Relaxed structures: LaIBr

One point defect at a time was put into LaIBr: I vacancy; Br-on-I antisite. The perfect cell has 24 atoms. Its lattice was held, and the atoms relaxed.

LaIBr (P-6m2), relaxed in PBE+D3(BJ) (Quantum ESPRESSO):
{"group": "P-6m2", "cell": {"a": 4.159, "c": 14.342}, "sites": [["Br", "2h", "1/3", "2/3", 0.3691], ["I", "2g", 0, 0, 0.1494], ["La", "1e", "2/3", "1/3", 0], ["La", "1f", "2/3", "1/3", 0.5]]}

A neutral I vacancy in LaIBr (P-6m2), 24-atom cell, relaxed in PBE+D3(BJ) (Quantum ESPRESSO):
{"group": "P3m1", "cell": {"a": 8.318, "c": 14.342}, "sites": [["Br", "1a", 0, 0, 0.3686], ["Br", "1a", 0, 0, 0.6302], ["Br", "3d", 0.0048, 0.5024, 0.6323], ["Br", "3d", 0.5014, 0.0029, 0.3701], ["I", "1b", "1/3", "2/3", 0.1513], ["I", "3d", 0.3317, 0.1659, 0.8478], ["I", "3d", 0.3352, 0.1676, 0.1501], ["La", "1c", "2/3", "1/3", 0.503], ["La", "1c", "2/3", "1/3", 0.9986], ["La", "3d", 0.1661, 0.3322, 0.9994], ["La", "3d", 0.1666, 0.3332, 0.4995]]}

A neutral Br-on-I antisite in LaIBr (P-6m2), 24-atom cell, relaxed in PBE+D3(BJ) (Quantum ESPRESSO):
{"group": "P3m1", "cell": {"a": 8.318, "c": 14.342}, "sites": [["Br", "1a", 0, 0, 0.8655], ["Br", "1c", "2/3", "1/3", 0.3689], ["Br", "1c", "2/3", "1/3", 0.6306], ["Br", "3d", 0.1653, 0.3305, 0.6317], ["Br", "3d", 0.1675, 0.335, 0.3695], ["I", "1a", 0, 0, 0.1492], ["I", "3d", 0.5002, 0.0003, 0.8491], ["I", "3d", 0.5011, 0.0022, 0.1469], ["La", "1b", "1/3", "2/3", 0.5019], ["La", "1b", "1/3", "2/3", 0.9988], ["La", "3d", 0.3292, 0.1646, 0.9979], ["La", "3d", 0.3334, 0.1667, 0.4999]]}
